Relaxed structures: Cs2AgSbCl6

In Cs2AgSbCl6, every Sb atom was replaced by Sc, Y or In. Each began in the structure of Cs2AgSbCl6, and the atoms and the lattice relaxed within its symmetry.

Cs2AgScCl6 (Fm-3m), relaxed in r2SCAN (VASP):
{"group": "Fm-3m", "cell": {"a": 10.464}, "sites": [["Ag", "4a", 0, 0, 0], ["Cl", "24e", 0, 0, 0.2612], ["Cs", "8c", 0.25, 0.25, 0.25], ["Sc", "4b", 0, 0, 0.5]]}
